Relaxed structures: GeSi3O8

In GeSi3O8, one Si atom in 9 (site 1 of 2) was replaced by Al, Ag or Bi. All runs used one cell of 36 atoms, in which the atoms and the lattice relaxed.

Al substituting for Si (site 1 of 2) in GeSi3O8 (Immm), 1 in 9, relaxed in PBEsol (Quantum ESPRESSO):
36
Lattice="0 -6.0184 0 0 0 6.0286 -8.2281 3.0092 -3.0143" pbc="T T T"
O -5.569 -3.009 -1.817
O -8.218 0 -1.151
O -5.488 0 -1.127
O -4.18 -4.199 0
O -1.285 -4.209 0
Si -5.51 -3.009 0
Ge -2.725 -3.009 0
O -6.818 -1.805 0
O -4.18 -1.82 0
O -1.285 -1.809 0
Si -6.857 0 0
Si -4.118 0 0
Si -1.363 0 0
O -6.818 1.805 0
O -5.488 0 1.127
O -2.738 0 1.145
O -0.008 0 1.131
O -8.218 0 1.151
O -5.569 -3.009 1.817
O -2.664 -3.009 1.845
O -1.435 -4.832 3.014
Si -6.857 -3.009 3.014
Al -4.117 -3.009 3.014
Si -1.379 -3.009 3.014
O -6.916 -1.186 3.014
O -4.042 -1.163 3.014
O -1.435 -1.186 3.014
Si -8.218 0 3.014
Ge -5.466 0 3.014
Si -2.757 0 3.014
Ge -0.01 0 3.014
O -6.916 1.186 3.014
O -4.042 1.163 3.014
O -2.664 -3.009 4.183
O -2.738 0 4.883
O -0.008 0 4.897

Ag substituting for Si (site 1 of 2) in GeSi3O8 (Immm), 1 in 9, spin-polarized, relaxed in PBEsol (Quantum ESPRESSO):
36
Lattice="0 -6.0797 0 0 0 6.0721 -8.3055 3.0398 -3.0361" pbc="T T T"
O -5.74 -3.04 -1.807
O -8.269 0 -1.153
O -5.538 0 -1.131
O -4.22 -4.221 0
O -1.301 -4.242 0
Si -5.573 -3.04 0
Ge -2.75 -3.04 0
Si -0.002 -3.04 0
O -4.22 -1.859 0
O -6.883 -1.83 0
O -1.301 -1.838 0
Si -6.899 0 0
Si -4.153 0 0
Si -1.397 0 0
O -6.883 1.83 0
O -5.538 0 1.131
O -2.759 0 1.145
O -0.037 0 1.136
O -8.269 0 1.153
O -5.74 -3.04 1.807
O -2.57 -3.04 1.84
O -1.426 -4.888 3.036
Si -7.001 -3.04 3.036
Ag -4.151 -3.04 3.036
Si -1.304 -3.04 3.036
O -7.006 -1.193 3.036
O -1.426 -1.192 3.036
O -4.082 -1.072 3.036
Ge -5.577 0 3.036
Si -2.722 0 3.036
Ge -0.001 0 3.036
O -4.082 1.072 3.036
O -7.006 1.193 3.036
O -2.57 -3.04 4.232
O -2.759 0 4.927
O -0.037 0 4.936

Bi substituting for Si (site 1 of 2) in GeSi3O8 (Immm), 1 in 9, spin-polarized, relaxed in PBEsol (Quantum ESPRESSO):
36
Lattice="0 -6.1757 0 0 0 6.1004 -8.402 3.0879 -3.0502" pbc="T T T"
O -5.931 -3.088 -1.777
O -8.339 0 -1.155
O -5.591 0 -1.134
O -4.271 -4.267 0
O -1.29 -4.315 0
Si -5.699 -3.088 0
Ge -2.729 -3.088 0
Si -0.001 -3.088 0
O -4.271 -1.909 0
O -1.29 -1.861 0
O -6.991 -1.844 0
Si -6.976 0 0
Si -4.198 0 0
Si -1.421 0 0
O -6.991 1.844 0
O -5.591 0 1.134
O -2.796 0 1.145
O -0.067 0 1.138
O -8.339 0 1.155
O -5.931 -3.088 1.777
O -2.487 -3.088 1.82
O -1.437 -4.978 3.05
Si -7.15 -3.088 3.05
Bi -4.214 -3.088 3.05
Si -1.263 -3.088 3.05
O -7.089 -1.201 3.05
O -1.437 -1.198 3.05
O -4.11 -1.047 3.05
Ge -5.655 0 3.05
Si -2.725 0 3.05
Ge -0.003 0 3.05
O -4.11 1.047 3.05
O -7.089 1.201 3.05
O -2.487 -3.088 4.281
O -2.796 0 4.955
O -0.067 0 4.963
